Relaxed structures: NiBi

Films of NiBi with (11-20) faces were cut to different thicknesses. Each has the bulk's composition, and bare surfaces. The in-plane lattice was held at the bulk's, and all atoms relaxed.

The (11-20) surface of NiBi (P63/mmc), 4.1 Å film, relaxed in r2SCAN:
8
Lattice="5.2314 0 0 0 7.1399 0 0 0 15.0559" pbc="T T F"
Bi 1.308 1.785 6.236
Bi 3.924 5.355 6.236
Ni 0 0 7.528
Ni 2.616 0 7.528
Ni 0 3.57 7.528
Ni 2.616 3.57 7.528
Bi 3.924 1.785 8.82
Bi 1.308 5.355 8.82

The (11-20) surface of NiBi (P63/mmc), 6.2 Å film, relaxed in r2SCAN:
12
Lattice="5.2314 0 0 0 7.1399 0 0 0 17.1118" pbc="T T F"
Bi 1.308 1.243 6.462
Bi 3.924 5.897 6.462
Ni 0 3.57 6.76
Ni 2.616 3.57 6.76
Ni 0 0 8.556
Ni 2.616 0 8.556
Bi 3.924 2.262 8.556
Bi 1.308 4.878 8.556
Ni 0 3.57 10.352
Ni 2.616 3.57 10.352
Bi 1.308 1.243 10.65
Bi 3.924 5.897 10.65

The (11-20) surface of NiBi (P63/mmc), 8.2 Å film, relaxed in r2SCAN:
16
Lattice="5.2314 0 0 0 7.1399 0 0 0 19.1677" pbc="T T F"
Bi 1.308 1.291 6.46
Bi 3.924 5.849 6.46
Ni 0 3.57 6.765
Ni 2.616 3.57 6.765
Ni 0 0 8.464
Ni 2.616 0 8.464
Bi 3.924 2.337 8.598
Bi 1.308 4.803 8.598
Bi 1.308 1.233 10.57
Bi 3.924 5.907 10.57
Ni 0 3.57 10.703
Ni 2.616 3.57 10.703
Ni 0 0 12.402
Ni 2.616 0 12.402
Bi 3.924 2.279 12.707
Bi 1.308 4.861 12.707

The (11-20) surface of NiBi (P63/mmc), 10.3 Å film, relaxed in r2SCAN:
20
Lattice="5.2314 0 0 0 7.1399 0 0 0 21.2236" pbc="T T F"
Bi 1.308 1.303 6.483
Bi 3.924 5.837 6.483
Ni 0 3.57 6.824
Ni 2.616 3.57 6.824
Ni 0 0 8.497
Ni 2.616 0 8.497
Bi 3.924 2.293 8.602
Bi 1.308 4.847 8.602
Bi 1.308 1.161 10.612
Ni 0 3.57 10.612
Ni 2.616 3.57 10.612
Bi 3.924 5.979 10.612
Bi 3.924 2.293 12.621
Bi 1.308 4.847 12.621
Ni 0 0 12.726
Ni 2.616 0 12.726
Ni 0 3.57 14.4
Ni 2.616 3.57 14.4
Bi 1.308 1.303 14.74
Bi 3.924 5.837 14.74

The (11-20) surface of NiBi (P63/mmc), 10.3 Å film, relaxed in PBEsol:
20
Lattice="5.1549 0 0 0 7.1218 0 0 0 21.2236" pbc="T T F"
Bi 1.289 1.285 6.499
Bi 3.866 5.837 6.499
Ni 0 3.561 6.803
Ni 2.577 3.561 6.803
Ni 0 0 8.509
Ni 2.577 0 8.509
Bi 3.866 2.296 8.607
Bi 1.289 4.826 8.607
Bi 1.289 1.158 10.612
Ni 0 3.561 10.612
Ni 2.577 3.561 10.612
Bi 3.866 5.964 10.612
Bi 3.866 2.296 12.616
Bi 1.289 4.826 12.616
Ni 0 0 12.715
Ni 2.577 0 12.715
Ni 0 3.561 14.421
Ni 2.577 3.561 14.421
Bi 1.289 1.285 14.725
Bi 3.866 5.837 14.725
